Relaxed structures: Cu2CdSnTe4

In Cu2CdSnTe4, a fraction x of the Te atoms was replaced by S. Every composition used one cell of 16 atoms with 8 of these sites, and the atoms and the lattice relaxed.

Cu2CdSnTe4 (Fmm2), relaxed in r2SCAN+rVV10 (our DFT code):
{"group": "Fmm2", "cell": {"a": 8.793, "b": 8.798, "c": 12.296}, "sites": [["Cd", "4a", 0, 0, 0], ["Cu", "8b", 0.25, 0.25, 0.25], ["Sn", "4a", 0, 0, 0.5], ["Te", "8c", 0, 0.2478, 0.358], ["Te", "8d", 0.2478, 0, 0.642]]}

Cu2CdSnTe2S2 (Fmm2), relaxed in r2SCAN+rVV10 (our DFT code):
{"group": "Fmm2", "cell": {"a": 8.312, "b": 8.34, "c": 11.571}, "sites": [["Cd", "4a", 0, 0, 0.0239], ["Cu", "8b", 0.25, 0.25, 0.2299], ["S", "8d", 0.2372, 0, 0.642], ["Sn", "4a", 0, 0, 0.511], ["Te", "8c", 0, 0.2471, 0.8606]]}

Cu2CdSnTeS3 (Cm), relaxed in PBEsol (VASP):
{"group": "Cm", "cell": {"a": 8.056, "b": 8.051, "c": 6.853, "beta": 125.17}, "sites": [["Cd", "2a", 0.0016, 0, 0.9762], ["Cu", "4b", 0.0118, 0.2768, 0.5194], ["S", "2a", 0.3866, 0, 0.2731], ["S", "4b", 0.3567, 0.2411, 0.7146], ["Sn", "2a", 0.4805, 0, 0.989], ["Te", "2a", 0.3943, 0.5, 0.2937]]}

Cu2CdSnS4 (Fmm2), relaxed in PBEsol (VASP):
{"group": "Fmm2", "cell": {"a": 7.834, "b": 7.837, "c": 10.819}, "sites": [["Cd", "4a", 0, 0, 0], ["Cu", "8b", 0.25, 0.25, 0.25], ["S", "8c", 0, 0.2433, 0.3585], ["S", "8d", 0.2432, 0, 0.6415], ["Sn", "4a", 0, 0, 0.5]]}

Cu2CdSnS4 (Fmm2), relaxed in r2SCAN+rVV10 (our DFT code):
{"group": "Fmm2", "cell": {"a": 7.863, "b": 7.864, "c": 10.821}, "sites": [["Cd", "4a", 0, 0, 0], ["Cu", "8b", 0.25, 0.25, 0.25], ["S", "8c", 0, 0.2419, 0.3599], ["S", "8d", 0.2419, 0, 0.6401], ["Sn", "4a", 0, 0, 0.5]]}
